Relaxed structures: CsRbTe

In CsRbTe, every Cs atom was replaced by Li, Na or K. Each began in the structure of CsRbTe, and the atoms and the lattice relaxed within its symmetry.

CsRbTe (F-43m), relaxed in HSE06 (VASP):
{"group": "F-43m", "cell": {"a": 8.776}, "sites": [["Cs", "4a", 0, 0, 0], ["Rb", "4b", 0, 0, 0.5], ["Te", "4c", 0.25, 0.25, 0.25]]}

CsRbTe (F-43m), relaxed in r2SCAN+rVV10 (VASP):
{"group": "F-43m", "cell": {"a": 8.706}, "sites": [["Cs", "4a", 0, 0, 0], ["Rb", "4b", 0, 0, 0.5], ["Te", "4c", 0.25, 0.25, 0.25]]}

CsRbTe (F-43m), relaxed in WC (SIESTA):
{"group": "F-43m", "cell": {"a": 8.637}, "sites": [["Cs", "4a", 0, 0, 0], ["Rb", "4b", 0, 0, 0.5], ["Te", "4c", 0.25, 0.25, 0.25]]}

LiRbTe (F-43m), unstable to distortion according to a learned potential, relaxed in PBEsol (Quantum ESPRESSO):
{"group": "F-43m", "cell": {"a": 7.723}, "sites": [["Li", "4a", 0, 0, 0], ["Rb", "4b", 0, 0, 0.5], ["Te", "4c", 0.25, 0.25, 0.25]]}

LiRbTe (F-43m), unstable to distortion according to a learned potential, relaxed in r2SCAN (VASP):
{"group": "F-43m", "cell": {"a": 7.839}, "sites": [["Li", "4a", 0, 0, 0], ["Rb", "4b", 0, 0, 0.5], ["Te", "4c", 0.25, 0.25, 0.25]]}

LiRbTe (F-43m), unstable to distortion according to a learned potential, relaxed in LDA (ABINIT):
{"group": "F-43m", "cell": {"a": 7.601}, "sites": [["Li", "4a", 0, 0, 0], ["Rb", "4b", 0, 0, 0.5], ["Te", "4c", 0.25, 0.25, 0.25]]}

LiRbTe (F-43m), unstable to distortion according to a learned potential, relaxed in r2SCAN+rVV10 (VASP):
{"group": "F-43m", "cell": {"a": 7.791}, "sites": [["Li", "4a", 0, 0, 0], ["Rb", "4b", 0, 0, 0.5], ["Te", "4c", 0.25, 0.25, 0.25]]}

LiRbTe (F-43m), unstable to distortion according to a learned potential, relaxed in WC (SIESTA):
{"group": "F-43m", "cell": {"a": 7.756}, "sites": [["Li", "4a", 0, 0, 0], ["Rb", "4b", 0, 0, 0.5], ["Te", "4c", 0.25, 0.25, 0.25]]}

NaRbTe (F-43m), unstable to distortion according to a learned potential, relaxed in r2SCAN (VASP):
{"group": "F-43m", "cell": {"a": 8.033}, "sites": [["Na", "4a", 0, 0, 0], ["Rb", "4b", 0, 0, 0.5], ["Te", "4c", 0.25, 0.25, 0.25]]}

NaRbTe (F-43m), unstable to distortion according to a learned potential, relaxed in LDA (ABINIT):
{"group": "F-43m", "cell": {"a": 7.795}, "sites": [["Na", "4a", 0, 0, 0], ["Rb", "4b", 0, 0, 0.5], ["Te", "4c", 0.25, 0.25, 0.25]]}

NaRbTe (F-43m), unstable to distortion according to a learned potential, relaxed in r2SCAN+rVV10 (VASP):
{"group": "F-43m", "cell": {"a": 7.98}, "sites": [["Na", "4a", 0, 0, 0], ["Rb", "4b", 0, 0, 0.5], ["Te", "4c", 0.25, 0.25, 0.25]]}

NaRbTe (F-43m), unstable to distortion according to a learned potential, relaxed in WC (SIESTA):
{"group": "F-43m", "cell": {"a": 7.968}, "sites": [["Na", "4a", 0, 0, 0], ["Rb", "4b", 0, 0, 0.5], ["Te", "4c", 0.25, 0.25, 0.25]]}

KRbTe (F-43m), relaxed in HSE06 (VASP):
{"group": "F-43m", "cell": {"a": 8.39}, "sites": [["K", "4a", 0, 0, 0], ["Rb", "4b", 0, 0, 0.5], ["Te", "4c", 0.25, 0.25, 0.25]]}

KRbTe (F-43m), relaxed in r2SCAN (VASP):
{"group": "F-43m", "cell": {"a": 8.384}, "sites": [["K", "4a", 0, 0, 0], ["Rb", "4b", 0, 0, 0.5], ["Te", "4c", 0.25, 0.25, 0.25]]}

KRbTe (F-43m), relaxed in LDA (ABINIT):
{"group": "F-43m", "cell": {"a": 8.107}, "sites": [["K", "4a", 0, 0, 0], ["Rb", "4b", 0, 0, 0.5], ["Te", "4c", 0.25, 0.25, 0.25]]}

KRbTe (F-43m), relaxed in r2SCAN+rVV10 (VASP):
{"group": "F-43m", "cell": {"a": 8.323}, "sites": [["K", "4a", 0, 0, 0], ["Rb", "4b", 0, 0, 0.5], ["Te", "4c", 0.25, 0.25, 0.25]]}

KRbTe (F-43m), relaxed in WC (SIESTA):
{"group": "F-43m", "cell": {"a": 8.297}, "sites": [["K", "4a", 0, 0, 0], ["Rb", "4b", 0, 0, 0.5], ["Te", "4c", 0.25, 0.25, 0.25]]}
